Orthorhombic Pb2HgSSe2 from first principles

Pb2HgSSe2 was built from Cd2HgSSe2 (Cmc21) by replacing Cd by Pb.

VASP relaxed the cell in HSE06, with PBE PAW potentials (S, Se, Hg, Pb_d), a 450 eV cutoff, Gaussian smearing of 0.02 eV, 25% exact exchange screened at 0.2 1/Å, and energies, forces and stresses corrected to twice the k-points along each axis by r2SCAN's change. A copy was also relaxed with r2SCAN (VASP).

Computing times, on virtual CPUs of a shared Intel Xeon server
Method | k-points | One run
HSE06 (VASP) | 3×3×3 | not given
r2SCAN (VASP) | 4×4×4 | not given
SCAN (VASP) | 4×4×4 | not given
TASK (GPAW) | 4×4×4 | 11 min on 4 CPUs
SCAN0 (VASP) | 2×2×2 | not given
One run is the wall time to compute the 12-atom cell from scratch, at fixed geometry with those k-points, plus any analysis of its bands, orbitals and charges, which differs between methods. Semilocal runs correct the energies, forces and stresses of HSE06 (VASP) for a coarse k-mesh, and a single run's time leaves them out.

The cell's proportions changed by 60% as it relaxed. Spin-orbit coupling is left out of the properties listed below, though the crystal holds Hg and Pb. The formation energy's elemental references include the S8 molecule. The HSE06 k-mesh is coarse, which can put its gap about 0.05 eV off.

The crystal is orthorhombic (Cmc21). Its primitive cell in fractional coordinates:
a, b, c = 9.164, 9.164, 6.381 Å; α, β, γ = 90°, 90°, 40.62°
S 0.2228 0.7772 0.6051
S 0.7772 0.2228 0.1051
Se 0.4209 0.8772 0.1022
Se 0.5791 0.1228 0.6022
Se 0.1228 0.5791 0.1022
Se 0.8772 0.4209 0.6022
Pb 0.4307 0.8833 0.5584
Pb 0.5693 0.1167 0.0584
Pb 0.1167 0.5693 0.5584
Pb 0.8833 0.4307 0.0584
Hg 0.1806 0.8194 0.0103
Hg 0.8194 0.1806 0.5103

At 0 K, the machine-learned potential SevenNet-l3i5 finds no imaginary vibration in a supercell of 24 atoms.

Property | Method and value
Band gap (eV) | HSE06 gives 1.37, r2SCAN gives 0.77
Formation energy (eV/atom) | HSE06 gives −0.425, r2SCAN gives −0.471
Volume per atom (Å³) | HSE06 gives 29.07, r2SCAN gives 28.68

In HSE06 the gap is indirect. SCAN0 typically makes a semiconductor's gap 0.7 eV too wide. The hybrid SCAN0 in the program VASP disagrees on the band gap, giving 2.09 eV. PBEsol in the program VASP disagrees on the band gap, giving 0.20 eV.